Relaxed structures: Be2SeTe

In Be2SeTe, one Se atom in 16 was replaced by P, S or I. All runs used one cell of 64 atoms, in which the atoms and the lattice relaxed.

Be2SeTe (I-42d), relaxed in vdW-DF3-opt1 (Quantum ESPRESSO):
{"group": "I-42d", "cell": {"a": 5.39, "c": 10.767}, "sites": [["Be", "8d", 0.2217, 0.25, 0.625], ["Se", "4b", 0, 0, 0.5], ["Te", "4a", 0, 0, 0]]}

P substituting for Se in Be2SeTe (I-42d), 1 in 16, relaxed in r2SCAN (our DFT code):
{"group": "I-4", "cell": {"a": 10.805, "c": 21.616}, "sites": [["Be", "8g", 0.1044, 0.8817, 0.0597], ["Be", "8g", 0.111, 0.3741, 0.0625], ["Be", "8g", 0.1117, 0.8745, 0.5623], ["Be", "8g", 0.1117, 0.375, 0.5623], ["Be", "8g", 0.1242, 0.6396, 0.1873], ["Be", "8g", 0.1249, 0.1388, 0.6874], ["Be", "8g", 0.1254, 0.1392, 0.1871], ["Be", "8g", 0.1255, 0.6385, 0.6873], ["P", "2a", 0, 0, 0], ["Se", "2b", 0, 0, 0.5], ["Se", "4f", 0, 0.5, 0.0001], ["Se", "8g", 0.0001, 0.7508, 0.1249], ["Se", "8g", 0.0001, 0.7501, 0.6249], ["Se", "8g", 0.2497, 0.2498, 0.7501], ["Te", "2c", 0, 0.5, 0.25], ["Te", "2d", 0, 0.5, 0.75], ["Te", "4e", 0, 0, 0.2499], ["Te", "8g", 0.0002, 0.2502, 0.375], ["Te", "8g", 0.0002, 0.2496, 0.8754], ["Te", "8g", 0.249, 0.2491, 0.9998]]}

P substituting for Se in Be2SeTe (I-42d), 1 in 16, relaxed in PBEsol (our DFT code):
{"group": "I-4", "cell": {"a": 10.717, "c": 21.437}, "sites": [["Be", "8g", 0.1045, 0.8813, 0.0599], ["Be", "8g", 0.1108, 0.374, 0.0624], ["Be", "8g", 0.1115, 0.8745, 0.5623], ["Be", "8g", 0.1116, 0.375, 0.5623], ["Be", "8g", 0.1243, 0.6397, 0.1873], ["Be", "8g", 0.125, 0.139, 0.6874], ["Be", "8g", 0.1254, 0.1393, 0.1871], ["Be", "8g", 0.1254, 0.6386, 0.6873], ["P", "2a", 0, 0, 0], ["Se", "2b", 0, 0, 0.5], ["Se", "4f", 0, 0.5, 0.0001], ["Se", "8g", 0.0001, 0.75, 0.6249], ["Se", "8g", 0.0003, 0.7509, 0.1248], ["Se", "8g", 0.2498, 0.2499, 0.7501], ["Te", "2c", 0, 0.5, 0.25], ["Te", "2d", 0, 0.5, 0.75], ["Te", "4e", 0, 0, 0.2499], ["Te", "8g", 0.0001, 0.2502, 0.3751], ["Te", "8g", 0.0004, 0.2495, 0.8755], ["Te", "8g", 0.2488, 0.2489, 0.9997]]}

P substituting for Se in Be2SeTe (I-42d), 1 in 16, relaxed in HSE06 (our DFT code):
{"group": "I-4", "cell": {"a": 10.769, "c": 21.494}, "sites": [["Be", "8g", 0.1048, 0.8811, 0.0596], ["Be", "8g", 0.1111, 0.3741, 0.0625], ["Be", "8g", 0.1117, 0.8746, 0.5623], ["Be", "8g", 0.1117, 0.375, 0.5624], ["Be", "8g", 0.1243, 0.6395, 0.1872], ["Be", "8g", 0.1249, 0.1387, 0.6875], ["Be", "8g", 0.1253, 0.1391, 0.1871], ["Be", "8g", 0.1255, 0.6385, 0.6872], ["P", "2a", 0, 0, 0], ["Se", "2b", 0, 0, 0.5], ["Se", "4f", 0, 0.5, 0.0001], ["Se", "8g", 0.0001, 0.75, 0.6249], ["Se", "8g", 0.0001, 0.7507, 0.1248], ["Se", "8g", 0.2497, 0.2499, 0.7501], ["Te", "2c", 0, 0.5, 0.25], ["Te", "2d", 0, 0.5, 0.75], ["Te", "4e", 0, 0, 0.2498], ["Te", "8g", 0.0001, 0.2501, 0.375], ["Te", "8g", 0.0003, 0.2495, 0.8755], ["Te", "8g", 0.2491, 0.2492, 0.9998]]}

S substituting for Se in Be2SeTe (I-42d), 1 in 16, relaxed in r2SCAN (our DFT code):
{"group": "I-4", "cell": {"a": 10.808, "c": 21.584}, "sites": [["Be", "8g", 0.1067, 0.8803, 0.0599], ["Be", "8g", 0.111, 0.3747, 0.0625], ["Be", "8g", 0.1112, 0.375, 0.5625], ["Be", "8g", 0.1117, 0.8745, 0.5625], ["Be", "8g", 0.1246, 0.6399, 0.1871], ["Be", "8g", 0.1249, 0.1388, 0.6875], ["Be", "8g", 0.1251, 0.1391, 0.1874], ["Be", "8g", 0.1258, 0.6388, 0.6872], ["S", "2a", 0, 0, 0], ["Se", "2b", 0, 0, 0.5], ["Se", "4f", 0, 0.5, 0.5], ["Se", "8g", 0, 0.2483, 0.1242], ["Se", "8g", 0.0001, 0.7499, 0.625], ["Se", "8g", 0.2498, 0.7501, 0.25], ["Te", "2c", 0, 0.5, 0.25], ["Te", "2d", 0, 0.5, 0.75], ["Te", "4e", 0, 0, 0.25], ["Te", "8g", 0.0001, 0.2503, 0.375], ["Te", "8g", 0.0001, 0.7513, 0.8756], ["Te", "8g", 0.2487, 0.7512, 0]]}

S substituting for Se in Be2SeTe (I-42d), 1 in 16, relaxed in PBEsol (our DFT code):
{"group": "I-4", "cell": {"a": 10.722, "c": 21.402}, "sites": [["Be", "8g", 0.1063, 0.8804, 0.0598], ["Be", "8g", 0.1108, 0.3747, 0.0625], ["Be", "8g", 0.111, 0.375, 0.5625], ["Be", "8g", 0.1116, 0.8745, 0.5625], ["Be", "8g", 0.1246, 0.6401, 0.1871], ["Be", "8g", 0.1249, 0.139, 0.6875], ["Be", "8g", 0.1251, 0.1392, 0.1874], ["Be", "8g", 0.1258, 0.6389, 0.6872], ["S", "2a", 0, 0, 0], ["Se", "2b", 0, 0, 0.5], ["Se", "4f", 0, 0.5, 0.5], ["Se", "8g", 0, 0.7518, 0.1241], ["Se", "8g", 0.0001, 0.7499, 0.625], ["Se", "8g", 0.2498, 0.7501, 0.25], ["Te", "2c", 0, 0.5, 0.25], ["Te", "2d", 0, 0.5, 0.75], ["Te", "4e", 0, 0, 0.25], ["Te", "8g", 0, 0.2504, 0.375], ["Te", "8g", 0, 0.7513, 0.8757], ["Te", "8g", 0.2486, 0.7513, 0]]}

S substituting for Se in Be2SeTe (I-42d), 1 in 16, relaxed in HSE06 (our DFT code):
{"group": "I-4", "cell": {"a": 10.764, "c": 21.494}, "sites": [["Be", "8g", 0.1068, 0.8803, 0.0599], ["Be", "8g", 0.1111, 0.3747, 0.0625], ["Be", "8g", 0.1113, 0.375, 0.5625], ["Be", "8g", 0.1119, 0.8745, 0.5625], ["Be", "8g", 0.1246, 0.6397, 0.1871], ["Be", "8g", 0.1249, 0.1387, 0.6875], ["Be", "8g", 0.1251, 0.139, 0.1874], ["Be", "8g", 0.1258, 0.6387, 0.6872], ["S", "2a", 0, 0, 0], ["Se", "2b", 0, 0, 0.5], ["Se", "4f", 0, 0.5, 0.5], ["Se", "8g", 0, 0.2482, 0.1242], ["Se", "8g", 0.0001, 0.7499, 0.625], ["Se", "8g", 0.2498, 0.7501, 0.25], ["Te", "2c", 0, 0.5, 0.25], ["Te", "2d", 0, 0.5, 0.75], ["Te", "4e", 0, 0, 0.25], ["Te", "8g", 0.0001, 0.2503, 0.375], ["Te", "8g", 0.0001, 0.7513, 0.8756], ["Te", "8g", 0.2487, 0.7512, 0]]}

I substituting for Se in Be2SeTe (I-42d), 1 in 16, relaxed in r2SCAN (our DFT code):
{"group": "I-4", "cell": {"a": 10.868, "c": 21.66}, "sites": [["Be", "8g", 0.1092, 0.8764, 0.5628], ["Be", "8g", 0.1098, 0.3752, 0.5623], ["Be", "8g", 0.1108, 0.3764, 0.0624], ["Be", "8g", 0.1231, 0.64, 0.6882], ["Be", "8g", 0.1244, 0.1385, 0.1884], ["Be", "8g", 0.1253, 0.1394, 0.6875], ["Be", "8g", 0.1259, 0.8588, 0.0706], ["Be", "8g", 0.1264, 0.6366, 0.1884], ["I", "2a", 0, 0, 0], ["Se", "2b", 0, 0, 0.5], ["Se", "4f", 0, 0.5, 0], ["Se", "8g", 0.0004, 0.25, 0.625], ["Se", "8g", 0.0004, 0.2534, 0.1266], ["Se", "8g", 0.2496, 0.7503, 0.7501], ["Te", "2c", 0, 0.5, 0.25], ["Te", "2d", 0, 0.5, 0.75], ["Te", "4e", 0, 0, 0.2504], ["Te", "8g", 0.0003, 0.7506, 0.3751], ["Te", "8g", 0.0006, 0.7476, 0.8737], ["Te", "8g", 0.2474, 0.7524, 0.4997]]}

I substituting for Se in Be2SeTe (I-42d), 1 in 16, relaxed in PBEsol (our DFT code):
{"group": "I-4", "cell": {"a": 10.779, "c": 21.472}, "sites": [["Be", "8g", 0.1091, 0.8763, 0.5628], ["Be", "8g", 0.1097, 0.3751, 0.5623], ["Be", "8g", 0.1107, 0.3764, 0.0624], ["Be", "8g", 0.1233, 0.6402, 0.6881], ["Be", "8g", 0.1245, 0.1387, 0.1884], ["Be", "8g", 0.1248, 0.8598, 0.0701], ["Be", "8g", 0.1252, 0.1395, 0.6874], ["Be", "8g", 0.1264, 0.637, 0.1883], ["I", "2a", 0, 0, 0], ["Se", "2b", 0, 0, 0.5], ["Se", "4f", 0, 0.5, 0], ["Se", "8g", 0.0003, 0.2499, 0.625], ["Se", "8g", 0.0008, 0.2534, 0.1266], ["Se", "8g", 0.2497, 0.7501, 0.75], ["Te", "2c", 0, 0.5, 0.25], ["Te", "2d", 0, 0.5, 0.75], ["Te", "4e", 0, 0, 0.2504], ["Te", "8g", 0.0002, 0.7506, 0.3751], ["Te", "8g", 0.0009, 0.7475, 0.8737], ["Te", "8g", 0.2474, 0.7524, 0.4996]]}

I substituting for Se in Be2SeTe (I-42d), 1 in 16, relaxed in vdW-DF3-opt1 (Quantum ESPRESSO):
{"group": "I-4", "cell": {"a": 10.82, "c": 21.565}, "sites": [["Be", "8g", 0.109, 0.8762, 0.5628], ["Be", "8g", 0.1096, 0.3752, 0.5623], ["Be", "8g", 0.1106, 0.3763, 0.0624], ["Be", "8g", 0.1233, 0.6402, 0.6882], ["Be", "8g", 0.1244, 0.1387, 0.1884], ["Be", "8g", 0.1251, 0.8595, 0.0703], ["Be", "8g", 0.1253, 0.1396, 0.6874], ["Be", "8g", 0.1264, 0.637, 0.1883], ["I", "2a", 0, 0, 0], ["Se", "2b", 0, 0, 0.5], ["Se", "4f", 0, 0.5, 0], ["Se", "8g", 0.0003, 0.25, 0.625], ["Se", "8g", 0.0008, 0.2534, 0.1266], ["Se", "8g", 0.2497, 0.7502, 0.75], ["Te", "2c", 0, 0.5, 0.25], ["Te", "2d", 0, 0.5, 0.75], ["Te", "4e", 0, 0, 0.2504], ["Te", "8g", 0.0003, 0.7506, 0.3751], ["Te", "8g", 0.0009, 0.7475, 0.8737], ["Te", "8g", 0.2474, 0.7524, 0.4996]]}

I substituting for Se in Be2SeTe (I-42d), 1 in 16, relaxed in HSE06 (our DFT code):
{"group": "I-4", "cell": {"a": 10.811, "c": 21.625}, "sites": [["Be", "8g", 0.1097, 0.8761, 0.5628], ["Be", "8g", 0.1103, 0.375, 0.5624], ["Be", "8g", 0.1113, 0.3762, 0.0625], ["Be", "8g", 0.1234, 0.64, 0.6881], ["Be", "8g", 0.1247, 0.1386, 0.1883], ["Be", "8g", 0.1255, 0.1394, 0.6874], ["Be", "8g", 0.126, 0.859, 0.0707], ["Be", "8g", 0.1266, 0.6368, 0.1883], ["I", "2a", 0, 0, 0], ["Se", "2b", 0, 0, 0.5], ["Se", "4f", 0, 0.5, 0], ["Se", "8g", 0.0003, 0.25, 0.625], ["Se", "8g", 0.0007, 0.2534, 0.1266], ["Se", "8g", 0.2497, 0.7502, 0.75], ["Te", "2c", 0, 0.5, 0.25], ["Te", "2d", 0, 0.5, 0.75], ["Te", "4e", 0, 0, 0.2504], ["Te", "8g", 0.0003, 0.7506, 0.3751], ["Te", "8g", 0.0008, 0.7475, 0.8736], ["Te", "8g", 0.2475, 0.7523, 0.4997]]}
